Relaxed structures: IrSbS

In IrSbS, one S atom in 8 was replaced by F, P or Br. All runs used one cell of 24 atoms, in which the atoms and the lattice relaxed.

IrSbS (P213), relaxed in r2SCAN+D3(BJ)-ATM:
{"group": "P2_13", "cell": {"a": 6.053}, "sites": [["Ir", "4a", 0.0123, 0.0123, 0.0123], ["S", "4a", 0.1165, 0.8835, 0.3835], ["Sb", "4a", 0.1223, 0.6223, 0.8777]]}

F substituting for S in IrSbS (P213), 1 in 8, spin-polarized, relaxed in r2SCAN:
{"group": "R3", "cell": {"a": 8.627, "c": 20.882}, "sites": [["F", "3a", 0, 0, 0.2885], ["Ir", "3a", 0, 0, 0.0068], ["Ir", "3a", 0, 0, 0.506], ["Ir", "9b", 0.0054, 0.4914, 0.4995], ["Ir", "9b", 0.1522, 0.3374, 0.3322], ["S", "3a", 0, 0, 0.8112], ["S", "9b", 0.0108, 0.2542, 0.0643], ["S", "9b", 0.0146, 0.2554, 0.5645], ["Sb", "3a", 0, 0, 0.189], ["Sb", "3a", 0, 0, 0.691], ["Sb", "9b", 0.0815, 0.6685, 0.6056], ["Sb", "9b", 0.0867, 0.67, 0.1031]]}

F substituting for S in IrSbS (P213), 1 in 8, spin-polarized, relaxed in PBEsol:
{"group": "R3", "cell": {"a": 8.548, "c": 20.727}, "sites": [["F", "3a", 0, 0, 0.2907], ["Ir", "3a", 0, 0, 0.0089], ["Ir", "3a", 0, 0, 0.5076], ["Ir", "9b", 0.0085, 0.4891, 0.4989], ["Ir", "9b", 0.1471, 0.3348, 0.3312], ["S", "3a", 0, 0, 0.8114], ["S", "9b", 0.0103, 0.2539, 0.0642], ["S", "9b", 0.0147, 0.2553, 0.5642], ["Sb", "3a", 0, 0, 0.1882], ["Sb", "3a", 0, 0, 0.69], ["Sb", "9b", 0.0014, 0.748, 0.9393], ["Sb", "9b", 0.0853, 0.6674, 0.1032]]}

F substituting for S in IrSbS (P213), 1 in 8, spin-polarized, relaxed in r2SCAN+D3(BJ)-ATM:
{"group": "R3", "cell": {"a": 8.595, "c": 20.822}, "sites": [["F", "3a", 0, 0, 0.2891], ["Ir", "3a", 0, 0, 0.0071], ["Ir", "3a", 0, 0, 0.5062], ["Ir", "9b", 0.0059, 0.4912, 0.4994], ["Ir", "9b", 0.1513, 0.3365, 0.332], ["S", "3a", 0, 0, 0.8111], ["S", "9b", 0.0108, 0.2541, 0.0643], ["S", "9b", 0.0148, 0.2555, 0.5645], ["Sb", "3a", 0, 0, 0.1891], ["Sb", "3a", 0, 0, 0.6909], ["Sb", "9b", 0.0813, 0.668, 0.6056], ["Sb", "9b", 0.0867, 0.6698, 0.1031]]}

P substituting for S in IrSbS (P213), 1 in 8, relaxed in r2SCAN:
{"group": "R3", "cell": {"a": 8.574, "c": 21.076}, "sites": [["Ir", "3a", 0, 0, 0.006], ["Ir", "3a", 0, 0, 0.5067], ["Ir", "9b", 0.0097, 0.4922, 0.497], ["Ir", "9b", 0.0131, 0.4928, 0.9979], ["P", "3a", 0, 0, 0.3099], ["S", "3a", 0, 0, 0.8076], ["S", "9b", 0.0108, 0.2551, 0.0639], ["S", "9b", 0.0117, 0.2568, 0.5642], ["Sb", "3a", 0, 0, 0.191], ["Sb", "3a", 0, 0, 0.6886], ["Sb", "9b", 0.0831, 0.6675, 0.6034], ["Sb", "9b", 0.0862, 0.6706, 0.1037]]}

P substituting for S in IrSbS (P213), 1 in 8, relaxed in PBEsol:
{"group": "R3", "cell": {"a": 8.51, "c": 20.89}, "sites": [["Ir", "3a", 0, 0, 0.0078], ["Ir", "3a", 0, 0, 0.5084], ["Ir", "9b", 0.012, 0.4894, 0.4964], ["Ir", "9b", 0.0139, 0.4891, 0.9973], ["P", "3a", 0, 0, 0.3101], ["S", "3a", 0, 0, 0.8081], ["S", "9b", 0.0105, 0.2548, 0.0638], ["S", "9b", 0.0112, 0.2565, 0.5641], ["Sb", "3a", 0, 0, 0.1901], ["Sb", "3a", 0, 0, 0.6878], ["Sb", "9b", 0.0016, 0.7498, 0.9371], ["Sb", "9b", 0.0846, 0.6678, 0.1039]]}

P substituting for S in IrSbS (P213), 1 in 8, relaxed in r2SCAN+D3(BJ)-ATM:
{"group": "R3", "cell": {"a": 8.546, "c": 21.005}, "sites": [["Ir", "3a", 0, 0, 0.0062], ["Ir", "3a", 0, 0, 0.5069], ["Ir", "9b", 0.01, 0.4918, 0.4969], ["Ir", "9b", 0.0131, 0.4923, 0.9979], ["P", "3a", 0, 0, 0.3099], ["S", "3a", 0, 0, 0.8077], ["S", "9b", 0.0108, 0.2551, 0.0639], ["S", "9b", 0.0116, 0.2568, 0.5642], ["Sb", "3a", 0, 0, 0.1909], ["Sb", "3a", 0, 0, 0.6886], ["Sb", "9b", 0.083, 0.6674, 0.6034], ["Sb", "9b", 0.0861, 0.6704, 0.1037]]}

Br substituting for S in IrSbS (P213), 1 in 8, spin-polarized, relaxed in r2SCAN:
{"group": "R3", "cell": {"a": 8.691, "c": 20.993}, "sites": [["Br", "3a", 0, 0, 0.3094], ["Ir", "3a", 0, 0, 0.0057], ["Ir", "3a", 0, 0, 0.5049], ["Ir", "9b", 0.0058, 0.4913, 0.4983], ["Ir", "9b", 0.1565, 0.3382, 0.332], ["S", "3a", 0, 0, 0.8117], ["S", "9b", 0.0124, 0.2542, 0.5636], ["S", "9b", 0.013, 0.257, 0.0633], ["Sb", "3a", 0, 0, 0.1799], ["Sb", "3a", 0, 0, 0.6914], ["Sb", "9b", 0.0828, 0.6686, 0.1041], ["Sb", "9b", 0.0857, 0.6724, 0.6042]]}

Br substituting for S in IrSbS (P213), 1 in 8, spin-polarized, relaxed in PBEsol:
{"group": "R3", "cell": {"a": 8.615, "c": 20.805}, "sites": [["Br", "3a", 0, 0, 0.3085], ["Ir", "3a", 0, 0, 0.0083], ["Ir", "3a", 0, 0, 0.5069], ["Ir", "9b", 0.0098, 0.4895, 0.4981], ["Ir", "9b", 0.1516, 0.3353, 0.3314], ["S", "3a", 0, 0, 0.8117], ["S", "9b", 0.0118, 0.254, 0.5636], ["S", "9b", 0.0121, 0.257, 0.0634], ["Sb", "3a", 0, 0, 0.1769], ["Sb", "3a", 0, 0, 0.6903], ["Sb", "9b", 0.0007, 0.749, 0.4379], ["Sb", "9b", 0.0848, 0.6698, 0.6048]]}

Br substituting for S in IrSbS (P213), 1 in 8, spin-polarized, relaxed in r2SCAN+D3(BJ)-ATM:
{"group": "R3", "cell": {"a": 8.663, "c": 20.919}, "sites": [["Br", "3a", 0, 0, 0.3094], ["Ir", "3a", 0, 0, 0.0059], ["Ir", "3a", 0, 0, 0.5051], ["Ir", "9b", 0.0062, 0.4909, 0.4983], ["Ir", "9b", 0.1559, 0.3379, 0.3319], ["S", "3a", 0, 0, 0.8118], ["S", "9b", 0.0125, 0.2542, 0.5636], ["S", "9b", 0.0131, 0.257, 0.0633], ["Sb", "3a", 0, 0, 0.1799], ["Sb", "3a", 0, 0, 0.6913], ["Sb", "9b", 0.0826, 0.6684, 0.1042], ["Sb", "9b", 0.0856, 0.6721, 0.6042]]}
